Computed properties of Mg3Cd5Hg2S2Se8 (Pm)

Mg3Cd5Hg2S2Se8 was derived from Cd4HgSSe4 (R3m; itself made from CdSe by substitution) by replacing 37.5% of the Cd by Mg in an ordered pattern.

How was it computed?
PBEsol: plane-wave DFT (VASP), gave the structure
PET-OMAD-S: machine-learned potential, relaxed for itself

Computing times, on virtual CPUs of a shared server
Method | k-points | One run
PBEsol (VASP) | 5×3×1 | 6 min on 1 CPU
PET-OMAD-S | n/a | 1.2 s on 1 CPU
One run is the wall time to compute the 20-atom cell from scratch, at fixed geometry with those k-points, plus any analysis of its bands, orbitals and charges, which differs between methods.

Spin-orbit coupling is left out of the properties listed below, though the crystal holds Hg. The formation energy's elemental references include the S8 molecule.

What does the calculation predict?
Method | Band gap (eV) | Formation energy (eV/atom) | Volume per atom (Å³) | Bulk modulus (GPa)
PBEsol | 0.36 | −0.689 | 27.02 | n/a
PET-OMAD-S | n/a | −0.696 | 26.93 | 51

In PBEsol the gap is direct in this ordered cell; the valence edge is mainly Se p; the conduction edge is mainly Se s, Hg s and Cd s.

What is known of its stability?
At 0 K, PET-OMAD-S finds no imaginary vibration in a supercell of 40 atoms. Its PBEsol energy of mixing from Cd4HgSSe4 and Mg4HgSSe4 in the R3m structure is +5 meV/atom.

Where are the atoms?
The crystal is monoclinic (Pm). Its primitive cell in fractional coordinates:
a, b, c = 4.259, 7.338, 17.449 Å; α, β, γ = 97.83°, 90°, 90°
S 0.5 0.8512 0.0516
S 0 0.3501 0.0472
Se 0 0.7539 0.2418
Se 0.5 0.2408 0.2436
Se 0 0.1509 0.4537
Se 0.5 0.6499 0.4501
Se 0.5 0.0551 0.6502
Se 0 0.5436 0.6547
Se 0 0.9463 0.8537
Se 0.5 0.4596 0.8524
Cd 0 0.0012 0.0064
Cd 0.5 0.5038 0.0051
Cd 0 0.3986 0.1939
Cd 0.5 0.6988 0.6026
Cd 0.5 0.104 0.803
Mg 0.5 0.8957 0.1929
Mg 0 0.1991 0.6024
Mg 0 0.601 0.8032
Hg 0 0.8 0.395
Hg 0.5 0.2964 0.3965